Relaxed structures: SiCO4

Hydrostatic pressure was applied to SiCO4. The atoms and the lattice relaxed at each pressure.

SiCO4 (Cmmm), unstable to distortion according to a learned potential, relaxed in PBE+D3(BJ) (ABINIT):
{"group": "Cmmm", "cell": {"a": 6.075, "b": 6.389, "c": 2.404}, "sites": [["C", "2a", 0, 0, 0], ["O", "4h", 0.1672, 0, 0.5], ["O", "4i", 0, 0.3191, 0], ["Si", "2c", 0, 0.5, 0.5]]}

SiCO4 (Cmmm), at 2 GPa, relaxed in PBE+D3(BJ) (ABINIT):
{"group": "Cmmm", "cell": {"a": 5.999, "b": 6.257, "c": 2.413}, "sites": [["C", "2a", 0, 0, 0], ["O", "4h", 0.1696, 0, 0.5], ["O", "4i", 0, 0.3156, 0], ["Si", "2c", 0, 0.5, 0.5]]}

SiCO4 (Cmmm), at 4 GPa, relaxed in PBE+D3(BJ) (ABINIT):
{"group": "Cmmm", "cell": {"a": 5.94, "b": 6.148, "c": 2.422}, "sites": [["C", "2a", 0, 0, 0], ["O", "4h", 0.1715, 0, 0.5], ["O", "4i", 0, 0.3126, 0], ["Si", "2c", 0, 0.5, 0.5]]}

SiCO4 (Cmmm), at 8 GPa, relaxed in PBE+D3(BJ) (ABINIT):
{"group": "Cmmm", "cell": {"a": 5.85, "b": 5.974, "c": 2.439}, "sites": [["C", "2a", 0, 0, 0], ["O", "4h", 0.1748, 0, 0.5], ["O", "4i", 0, 0.3077, 0], ["Si", "2c", 0, 0.5, 0.5]]}
